Relaxed structures: HfZr2N3

In HfZr2N3, every Zr atom was replaced by Ti or Nb. Each began in the structure of HfZr2N3, and the atoms and the lattice relaxed within its symmetry.

HfNb2N3 (P-3m1), unstable to distortion according to a learned potential, relaxed in PBEsol (Quantum ESPRESSO):
{"group": "P-3m1", "cell": {"a": 3.113, "c": 7.702}, "sites": [["Hf", "1b", 0, 0, 0.5], ["N", "1a", 0, 0, 0], ["N", "2d", "1/3", "2/3", 0.6671], ["Nb", "2d", "1/3", "2/3", 0.1653]]}

HfNb2N3 (P-3m1), held on the lattice of HfZr2N3, relaxed in PBEsol (Quantum ESPRESSO):
{"group": "P-3m1", "cell": {"a": 3.204, "c": 7.866}, "sites": [["Hf", "1b", 0, 0, 0.5], ["N", "1a", 0, 0, 0], ["N", "2d", "1/3", "2/3", 0.666], ["Nb", "2d", "1/3", "2/3", 0.1647]]}
